Relaxed structures: Cd2V2O7

Films of Cd2V2O7 with (110) faces were cut to different thicknesses. Each has the bulk's composition, and bare surfaces. Indices refer to the conventional cell of the ordered crystal (C2/m). The in-plane lattice was held at the bulk's, and all atoms relaxed.

Cd2V2O7 (C2/m), relaxed in PBE (Quantum ESPRESSO):
{"group": "C2/m", "cell": {"a": 7.162, "b": 9.192, "c": 5.056, "beta": 103.72}, "sites": [["Cd", "4h", 0, 0.3079, 0.5], ["O", "2a", 0, 0, 0], ["O", "4i", 0.1067, 0.5, 0.7909], ["O", "8j", 0.2334, 0.1534, 0.719], ["V", "4i", 0.223, 0, 0.9064]]}

The (110) surface of Cd2V2O7 (C2/m), 5.5 Å film, relaxed in PBE (Quantum ESPRESSO):
11
Lattice="5.0558 -0.0001 0 -0.8496 5.7641 0 0 0 17.364" pbc="T T F"
O 3.175 2.427 6.483
O -0.072 4.693 6.498
Cd 1.753 0.823 7.086
V 4.252 3.41 7.364
O 0.369 2.349 8.082
O 3.357 4.2 8.682
O 2.138 0.287 9.282
V 2.462 4.989 10
Cd 0.754 1.813 10.278
O 4.388 0.209 10.881
O 1.729 3.707 10.866

The (110) surface of Cd2V2O7 (C2/m), 11.1 Å film, relaxed in PBE (Quantum ESPRESSO):
22
Lattice="5.0558 -0.0001 0 -0.8496 5.7641 0 0 0 22.9116" pbc="T T F"
O 3.206 2.381 6.415
O -0.151 4.713 6.625
Cd 1.711 0.862 7.086
V 4.193 3.362 7.395
O 0.325 2.343 8.152
O 3.138 4.007 8.68
O 2.395 0.539 9.206
V 2.492 5.075 9.936
Cd 0.837 1.96 10.378
O 4.656 0.016 10.77
O 1.546 4.083 10.958
O 4.318 2.752 11.953
O 2.058 1.055 12.142
Cd -0.029 4.875 12.534
V 3.371 1.761 12.975
O 4.318 0.532 13.706
O 2.726 2.828 14.232
O 0.483 4.492 14.759
V 1.671 3.474 15.516
Cd 5.003 0.209 15.825
O 0.959 2.122 16.286
O 2.658 4.454 16.497

The (110) surface of Cd2V2O7 (C2/m), 16.6 Å film, relaxed in PBE (Quantum ESPRESSO):
33
Lattice="5.0558 -0.0001 0 -0.8496 5.7641 0 0 0 28.4592" pbc="T T F"
O 3.195 2.379 6.418
O -0.153 4.702 6.616
Cd 1.701 0.854 7.075
V 4.19 3.355 7.394
O 0.32 2.332 8.151
O 3.153 4.01 8.687
O 2.394 0.518 9.183
V 2.487 5.071 9.938
Cd 0.825 1.951 10.38
O 4.654 0.02 10.776
O 1.539 4.051 10.933
O 2.127 0.98 12.045
O 4.323 2.758 12.062
Cd -0.028 4.888 12.53
V 3.357 1.697 12.991
O 4.331 0.519 13.765
O 2.507 2.635 14.23
O 0.684 4.752 14.694
V 1.658 3.574 15.468
Cd -0.014 0.383 15.929
O 0.692 2.513 16.397
O 2.887 4.29 16.414
O 3.476 1.22 17.526
O 0.361 5.251 17.684
Cd 4.189 3.32 18.079
V 2.527 0.2 18.521
O 2.621 4.753 19.277
O 1.862 1.26 19.772
O -0.362 2.938 20.309
V 0.824 1.916 21.065
Cd 3.313 4.417 21.384
O 0.112 0.569 21.843
O 1.819 2.892 22.041
